Relaxed structures: Co4Pd2Ni

Films of Co4Pd2Ni with (11-20) faces were cut to different thicknesses. Each has the bulk's composition, and bare surfaces. The in-plane lattice was held at the bulk's, and all atoms relaxed.

Co4Pd2Ni (R3m), spin-polarized, relaxed in r2SCAN:
{"group": "R3m", "cell": {"a": 2.586, "c": 43.964}, "sites": [["Co", "3a", 0, 0, 0.0026], ["Co", "3a", 0, 0, 0.1376], ["Co", "3a", 0, 0, 0.2912], ["Co", "3a", 0, 0, 0.7142], ["Ni", "3a", 0, 0, 0.426], ["Pd", "3a", 0, 0, 0.5753], ["Pd", "3a", 0, 0, 0.8532]]}

The (11-20) surface of Co4Pd2Ni (R3m), 3.9 Å film, spin-polarized, relaxed in PBEsol:
21
Lattice="14.5325 0 0 -0.4544 4.4274 0 0 0 15.5696" pbc="T T F"
Pd 6.132 2.782 6.391
Pd 3.541 4.162 6.395
Ni 10.413 0.292 6.664
Co 1.816 1.02 6.684
Co 8.299 1.493 6.685
Co 14.238 2.252 6.687
Co 12.106 3.491 6.696
Co 14.46 0.041 7.785
Pd 6.226 0.547 7.785
Co 12.329 1.306 7.785
Pd 3.898 1.97 7.785
Ni 10.179 2.493 7.785
Co 1.6 3.205 7.785
Co 8.065 3.729 7.785
Ni 10.413 0.292 8.905
Co 1.816 1.02 8.886
Co 8.299 1.493 8.885
Co 14.238 2.252 8.882
Co 12.106 3.491 8.873
Pd 6.132 2.782 9.178
Pd 3.541 4.162 9.175

The (11-20) surface of Co4Pd2Ni (R3m), 3.9 Å film, spin-polarized, relaxed in r2SCAN:
21
Lattice="14.7294 0.0108 0 -0.4572 4.4554 0 0 0 15.5696" pbc="T T F"
Pd 6.22 2.831 6.37
Pd 3.598 4.161 6.367
Co 8.399 1.553 6.65
Ni 10.578 0.312 6.667
Co 1.85 0.942 6.668
Co 14.419 2.282 6.697
Co 12.257 3.553 6.697
Co 14.647 0.024 7.785
Pd 6.323 0.587 7.785
Co 12.463 1.367 7.785
Pd 3.95 1.945 7.785
Ni 10.297 2.544 7.785
Co 1.686 3.163 7.785
Co 8.171 3.785 7.785
Ni 10.578 0.312 8.903
Co 1.85 0.942 8.902
Co 8.399 1.553 8.92
Co 14.419 2.282 8.873
Co 12.257 3.553 8.873
Pd 6.22 2.831 9.2
Pd 3.598 4.161 9.202

The (11-20) surface of Co4Pd2Ni (R3m), 5.1 Å film, spin-polarized, relaxed in PBEsol:
28
Lattice="14.5325 0 0 -0.4544 4.4274 0 0 0 16.8544" pbc="T T F"
Pd 6.175 2.735 6.311
Pd 3.49 4.218 6.309
Ni 10.418 0.238 6.779
Co 1.798 1.091 6.762
Co 8.316 1.434 6.77
Co 14.236 2.296 6.795
Co 12.103 3.483 6.811
Pd 6.228 0.505 7.679
Pd 3.887 2.024 7.681
Ni 10.181 2.449 7.714
Co 14.474 0.078 7.753
Co 12.348 1.273 7.753
Co 1.609 3.308 7.755
Co 8.041 3.647 7.764
Ni 10.408 0.235 9.141
Co 1.836 1.094 9.1
Co 8.269 1.433 9.091
Co 14.247 2.292 9.102
Co 12.121 3.487 9.101
Pd 6.001 2.718 9.176
Pd 3.66 4.237 9.174
Co 12.33 1.27 10.044
Co 14.464 0.082 10.06
Ni 10.191 2.452 10.076
Co 1.571 3.304 10.093
Co 8.088 3.647 10.084
Pd 6.403 0.522 10.544
Pd 3.718 2.005 10.546

The (11-20) surface of Co4Pd2Ni (R3m), 5.1 Å film, spin-polarized, relaxed in r2SCAN:
28
Lattice="14.7294 0.0108 0 -0.4572 4.4554 0 0 0 16.8544" pbc="T T F"
Pd 6.268 2.75 6.286
Pd 3.544 4.254 6.282
Ni 10.547 0.247 6.761
Co 1.852 1.064 6.768
Co 8.414 1.476 6.772
Co 14.423 2.328 6.798
Co 12.255 3.528 6.823
Pd 6.32 0.506 7.673
Co 12.515 1.283 7.725
Pd 3.938 2.045 7.675
Ni 10.321 2.473 7.728
Co 1.641 3.309 7.719
Co 8.148 3.692 7.737
Co 14.676 0.091 7.768
Ni 10.55 0.245 9.127
Co 1.869 1.081 9.136
Co 8.377 1.464 9.117
Co 14.448 2.319 9.086
Co 12.286 3.511 9.129
Pd 6.092 2.734 9.182
Pd 3.709 4.273 9.179
Co 12.484 1.3 10.031
Co 14.652 0.1 10.057
Ni 10.318 2.475 10.093
Co 1.624 3.292 10.087
Co 8.185 3.704 10.083
Pd 6.497 0.522 10.568
Pd 3.773 2.026 10.573

The (11-20) surface of Co4Pd2Ni (R3m), 6.4 Å film, spin-polarized, relaxed in PBEsol:
35
Lattice="14.5325 0 0 -0.4544 4.4274 0 0 0 18.1392" pbc="T T F"
Pd 6.205 2.804 6.305
Pd 3.468 4.154 6.303
Co 1.759 1.001 6.749
Ni 10.439 0.281 6.763
Co 8.347 1.519 6.761
Co 14.214 2.255 6.778
Co 12.106 3.483 6.794
Pd 6.236 0.565 7.621
Pd 3.875 1.966 7.62
Co 14.457 0.041 7.834
Co 12.344 1.281 7.827
Ni 10.198 2.481 7.8
Co 1.572 3.219 7.793
Co 8.084 3.731 7.815
Ni 10.408 0.271 9.07
Co 1.852 1.05 9.07
Co 8.251 1.49 9.07
Co 14.255 2.257 9.07
Pd 6.047 2.795 9.07
Co 12.118 3.463 9.07
Pd 3.612 4.164 9.07
Co 14.457 0.041 10.305
Co 12.344 1.281 10.312
Ni 10.198 2.481 10.339
Co 1.572 3.219 10.347
Co 8.084 3.731 10.325
Pd 6.236 0.565 10.518
Pd 3.875 1.966 10.52
Co 12.106 3.483 11.345
Ni 10.439 0.281 11.376
Co 1.759 1.001 11.391
Co 8.347 1.519 11.378
Co 14.214 2.255 11.361
Pd 6.205 2.804 11.835
Pd 3.468 4.154 11.836

The (11-20) surface of Co4Pd2Ni (R3m), 6.4 Å film, spin-polarized, relaxed in r2SCAN:
35
Lattice="14.7294 0.0108 0 -0.4572 4.4554 0 0 0 18.1392" pbc="T T F"
Pd 6.321 2.818 6.273
Pd 3.495 4.195 6.271
Co 1.794 1.01 6.741
Co 8.459 1.535 6.75
Ni 10.577 0.286 6.762
Co 14.41 2.292 6.792
Co 12.263 3.504 6.789
Pd 6.323 0.562 7.603
Pd 3.933 1.997 7.598
Co 14.647 0.052 7.838
Co 12.499 1.294 7.815
Ni 10.332 2.496 7.808
Co 1.605 3.253 7.793
Co 8.198 3.763 7.814
Ni 10.566 0.279 9.07
Co 1.886 1.059 9.07
Co 8.359 1.499 9.07
Co 14.428 2.279 9.07
Pd 6.139 2.806 9.07
Co 12.292 3.482 9.07
Pd 3.664 4.215 9.07
Co 14.647 0.052 10.301
Co 12.499 1.294 10.324
Ni 10.332 2.496 10.331
Co 1.605 3.253 10.346
Co 8.198 3.763 10.326
Pd 6.323 0.562 10.537
Pd 3.933 1.997 10.542
Co 14.41 2.292 11.347
Ni 10.577 0.286 11.378
Co 1.794 1.01 11.398
Co 8.459 1.535 11.389
Co 12.263 3.504 11.35
Pd 6.321 2.818 11.866
Pd 3.495 4.195 11.868
